Relaxed structures: BeCd4Te5

One point defect at a time was put into BeCd4Te5: Cd vacancy (site 2 of 2); Te vacancy (next to 2 Be and 2 Cd); Te vacancy (next to 1 Be). The perfect cell has 30 atoms. Its lattice was held, and the atoms relaxed.

BeCd4Te5 (Imm2), relaxed in r2SCAN+rVV10:
{"group": "Imm2", "cell": {"a": 4.453, "b": 22.469, "c": 6.359}, "sites": [["Be", "2b", 0, 0.5, 0.0096], ["Cd", "4d", 0, 0.0919, 0.0046], ["Cd", "4d", 0, 0.3058, 0.9974], ["Te", "2a", 0, 0, 0.3071], ["Te", "4d", 0, 0.1994, 0.2313], ["Te", "4d", 0, 0.4118, 0.2334]]}

A neutral Cd vacancy (site 2 of 2) in BeCd4Te5 (Imm2), 30-atom cell, relaxed in r2SCAN:
29
Lattice="-4.4831 0 -6.3957 -8.9662 0 6.3957 2.2416 11.2927 3.1978" pbc="T T T"
Te -6.749 1.992 -1.721
Te -2.229 1.981 -1.706
Te -6.741 6.787 -1.705
Te -2.236 6.786 -1.699
Te -2.232 11.24 -1.232
Cd 0.018 2.049 0.047
Cd -4.504 2.077 0.025
Cd -9.061 6.974 -0.031
Cd -4.496 6.985 0.018
Cd -8.964 1.979 0.113
Be -4.522 11.241 0.086
Te -8.935 4.511 1.47
Te -4.518 4.521 1.477
Te 0.014 4.508 1.469
Te 0.006 9.257 1.506
Te -8.783 9.296 1.566
Te -4.657 9.311 1.563
Cd -11.182 4.389 3.174
Cd -2.26 4.407 3.165
Cd -11.11 9.194 3.161
Cd -2.342 9.189 3.165
Cd -6.73 4.522 3.305
Te -6.698 7.054 4.52
Te -6.71 2.007 4.688
Te -6.725 11.142 5.149
Te -2.262 11.271 5.132
Cd -8.857 6.892 6.288
Be -4.529 11.237 6.485
Be -8.915 11.253 6.46

A neutral Cd vacancy (site 2 of 2) in BeCd4Te5 (Imm2), 30-atom cell, relaxed in PBEsol (doubtful: it relaxed to a cell whose proportions differ from the given one's by over 8%):
29
Lattice="-4.4389 0 -6.3267 -8.8778 0 6.3267 2.2195 11.1683 3.1634" pbc="T T T"
Te -6.688 1.963 -1.701
Te -2.202 1.952 -1.691
Te -6.677 6.71 -1.679
Te -2.215 6.716 -1.675
Te -2.215 11.106 -1.21
Cd 0.021 2.019 0.047
Cd -4.457 2.053 0.019
Cd -8.984 6.907 -0.031
Cd -4.451 6.918 0.029
Cd -8.879 1.949 0.125
Be -4.477 11.107 0.077
Te 0.018 4.459 1.449
Te -8.842 4.466 1.454
Te -4.479 4.472 1.464
Te 0.004 9.153 1.49
Te -8.654 9.195 1.573
Te -4.664 9.208 1.581
Cd -11.069 4.342 3.143
Cd -2.236 4.355 3.129
Cd -10.993 9.091 3.113
Cd -2.331 9.08 3.12
Cd -6.665 4.496 3.285
Te -6.628 7.038 4.439
Te -6.639 1.991 4.635
Te -6.653 10.976 5.082
Te -2.241 11.139 5.082
Cd -8.758 6.817 6.211
Be -8.829 11.123 6.371
Be -4.478 11.113 6.404

A neutral Cd vacancy (site 2 of 2) in BeCd4Te5 (Imm2), 30-atom cell, relaxed in r2SCAN+rVV10:
29
Lattice="-4.4526 0 -6.3593 -8.9052 0 6.3593 2.2263 11.2347 3.1797" pbc="T T T"
Te -6.708 1.985 -1.713
Te -2.208 1.962 -1.701
Te -6.697 6.749 -1.693
Te -2.225 6.75 -1.684
Te -2.223 11.171 -1.219
Cd -4.471 2.069 0.019
Cd -9.009 6.952 -0.026
Cd -4.468 6.964 0.034
Cd -8.905 1.963 0.123
Cd 0.02 2.03 0.051
Be -4.498 11.18 0.086
Te -8.872 4.493 1.456
Te -4.493 4.5 1.464
Te 0.019 4.487 1.45
Te 0.005 9.202 1.501
Te -8.688 9.251 1.581
Te -4.666 9.268 1.584
Cd -2.242 4.384 3.142
Cd -11.027 9.141 3.139
Cd -2.335 9.134 3.143
Cd -11.104 4.364 3.162
Cd -6.686 4.514 3.301
Te -6.646 7.061 4.464
Te -6.663 2.003 4.656
Te -6.673 11.05 5.103
Te -2.246 11.211 5.098
Cd -8.784 6.859 6.243
Be -8.854 11.183 6.411
Be -4.491 11.175 6.442

A neutral Te vacancy (next to 2 Be and 2 Cd) in BeCd4Te5 (Imm2), 30-atom cell, relaxed in r2SCAN:
29
Lattice="-4.4831 0 -6.3957 -8.9662 0 6.3957 2.2416 11.2927 3.1978" pbc="T T T"
Te -4.618 0 -4.512
Be -6.702 0 -3.091
Be -2.894 0 -2.84
Te -2.28 2.02 -1.76
Te -2.276 6.791 -1.824
Te -6.786 1.977 -1.66
Te -6.701 6.739 -1.693
Cd -4.538 2.168 0.016
Cd -8.999 6.728 -0.047
Cd -4.45 6.955 -0.007
Cd -8.978 1.39 0.316
Te -8.938 4.226 1.386
Te -0.035 4.501 1.374
Te -0.038 9.273 1.438
Te -4.46 4.554 1.505
Te -8.877 9.246 1.45
Te -4.544 9.315 1.538
Te -4.334 0 1.905
Cd -11.202 4.407 3.017
Cd -11.157 9.222 3.109
Cd -2.209 4.337 3.191
Cd -6.757 4.565 3.151
Cd -2.296 9.125 3.214
Cd -6.737 9.903 3.514
Be -6.104 0 3.56
Te -6.635 2.047 4.648
Te -6.696 7.067 4.584
Cd -8.961 6.885 6.214
Cd -8.915 2.071 6.307

A neutral Te vacancy (next to 2 Be and 2 Cd) in BeCd4Te5 (Imm2), 30-atom cell, relaxed in PBEsol:
29
Lattice="-4.4389 0 -6.3267 -8.8778 0 6.3267 2.2195 11.1683 3.1634" pbc="T T T"
Te -4.582 0 -4.466
Be -6.64 0 -3.07
Be -2.846 0 -2.828
Te -2.255 6.716 -1.797
Te -2.251 2.006 -1.74
Te -6.636 6.668 -1.674
Te -6.733 1.951 -1.636
Cd -4.491 2.139 0.006
Cd -8.91 6.652 -0.043
Cd -4.409 6.878 -0.002
Cd -8.896 1.381 0.311
Te -8.846 4.17 1.366
Te -0.036 4.452 1.366
Te -8.778 9.133 1.449
Te -0.032 9.163 1.423
Te -4.416 4.5 1.489
Te -4.514 9.217 1.527
Te -4.286 0 1.878
Cd -11.088 4.362 2.987
Cd -6.691 4.516 3.12
Cd -11.048 9.12 3.078
Cd -2.189 4.29 3.161
Cd -2.271 9.03 3.169
Be -6.055 0 3.513
Cd -6.677 9.788 3.474
Te -6.626 6.998 4.529
Te -6.559 2.036 4.612
Cd -8.829 2.049 6.241
Cd -8.869 6.806 6.15

A neutral Te vacancy (next to 2 Be and 2 Cd) in BeCd4Te5 (Imm2), 30-atom cell, relaxed in r2SCAN+rVV10:
29
Lattice="-4.4526 0 -6.3593 -8.9052 0 6.3593 2.2263 11.2347 3.1797" pbc="T T T"
Te -4.595 0 -4.494
Be -6.667 0 -3.075
Be -2.854 0 -2.852
Te -2.256 2.012 -1.764
Te -2.267 6.759 -1.819
Te -6.653 6.704 -1.69
Te -6.761 1.963 -1.639
Cd -4.504 2.158 0.002
Cd -8.932 6.698 -0.037
Cd -4.422 6.928 0.002
Cd -8.922 1.384 0.361
Te -8.87 4.202 1.374
Te -0.041 4.476 1.361
Te -0.03 9.222 1.416
Te -4.427 4.531 1.49
Te -8.799 9.195 1.452
Te -4.534 9.271 1.541
Te -4.307 0 1.877
Cd -11.128 4.389 2.997
Cd -6.705 4.537 3.143
Cd -11.079 9.176 3.086
Cd -2.196 4.306 3.182
Cd -2.278 9.076 3.182
Be -6.075 0 3.522
Cd -6.696 9.851 3.541
Te -6.573 2.039 4.631
Te -6.644 7.033 4.554
Cd -8.902 6.845 6.177
Cd -8.853 2.058 6.265

A neutral Te vacancy (next to 1 Be) in BeCd4Te5 (Imm2), 30-atom cell, relaxed in r2SCAN (doubtful: the result may have an error that comes from the set-up or the analysis):
29
Lattice="-4.4831 0 -6.3957 -8.9662 0 6.3957 2.2416 11.2927 3.1978" pbc="T T T"
Cd -2.868 8.88 -3.5
Cd -2.232 4.518 -3.117
Te -6.697 1.921 -1.683
Te -2.286 1.973 -1.728
Te -6.671 6.743 -1.691
Te -2.078 6.895 -1.537
Te -2.275 11.183 -1.393
Cd -8.991 6.956 -0.102
Cd -8.968 2.138 -0.008
Cd -4.426 6.85 0.015
Cd -4.51 2 0.134
Be -4.443 11.209 0.085
Cd 0.009 7.393 0.63
Te -8.99 4.552 1.483
Te 0.034 4.564 1.497
Te -9.152 9.276 1.538
Te -4.487 4.46 1.572
Te -4.294 9.24 1.584
Be -11.281 0.445 2.81
Cd -1.637 8.972 2.966
Cd -6.743 9.126 3.15
Cd -2.185 4.328 3.216
Cd -6.78 4.513 3.239
Te -6.708 1.994 4.616
Te -6.927 6.871 4.867
Te -2.122 11.071 5.088
Te -6.798 11.274 5.089
Cd -8.938 2.108 6.377
Be -4.502 11.22 6.481

A neutral Te vacancy (next to 1 Be) in BeCd4Te5 (Imm2), 30-atom cell, relaxed in PBEsol (doubtful: the result may have an error that comes from the set-up or the analysis):
29
Lattice="-4.4389 0 -6.3267 -8.8778 0 6.3267 2.2195 11.1683 3.1634" pbc="T T T"
Cd -2.816 8.804 -3.438
Cd -2.212 4.466 -3.089
Te -6.631 1.895 -1.668
Te -2.27 1.954 -1.705
Te -6.61 6.674 -1.676
Te -2.038 6.82 -1.513
Te -2.27 11.051 -1.383
Cd -8.911 6.881 -0.102
Cd -8.882 2.11 -0.008
Cd -4.38 6.772 0.005
Cd -4.47 1.983 0.134
Be -4.405 11.079 0.069
Cd 0.001 7.353 0.658
Te -8.9 4.502 1.466
Te 0.032 4.53 1.472
Te -9.061 9.177 1.525
Te -4.448 4.416 1.563
Te -4.246 9.134 1.566
Be -11.165 0.412 2.788
Cd -1.606 8.868 2.911
Cd -6.671 9.016 3.115
Cd -2.161 4.28 3.181
Cd -6.72 4.464 3.218
Te -6.64 1.964 4.563
Te -6.886 6.797 4.836
Te -2.111 10.935 5.029
Te -6.713 11.142 5.038
Cd -8.849 2.092 6.304
Be -4.443 11.09 6.372

A neutral Te vacancy (next to 1 Be) in BeCd4Te5 (Imm2), 30-atom cell, relaxed in r2SCAN+rVV10 (doubtful: the result may have an error that comes from the set-up or the analysis):
29
Lattice="-4.4526 0 -6.3593 -8.9052 0 6.3593 2.2263 11.2347 3.1797" pbc="T T T"
Cd -2.855 8.861 -3.479
Cd -2.222 4.491 -3.091
Te -6.652 1.908 -1.674
Te -2.278 1.955 -1.712
Te -6.629 6.724 -1.696
Te -2.06 6.869 -1.535
Te -2.269 11.117 -1.39
Cd -8.927 6.923 -0.097
Cd -8.908 2.124 -0.001
Cd -4.402 6.817 0.012
Cd -4.487 1.989 0.147
Be -4.418 11.143 0.081
Cd -0.004 7.384 0.623
Te -8.93 4.528 1.475
Te 0.033 4.558 1.478
Te -9.095 9.227 1.541
Te -4.459 4.441 1.566
Te -4.251 9.189 1.584
Be -11.202 0.421 2.8
Cd -1.582 8.933 2.914
Cd -6.689 9.068 3.128
Cd -2.166 4.307 3.205
Cd -6.738 4.488 3.236
Te -6.66 1.977 4.587
Te -6.891 6.835 4.851
Te -2.114 10.995 5.056
Te -6.743 11.203 5.063
Cd -8.877 2.107 6.343
Be -4.463 11.151 6.426
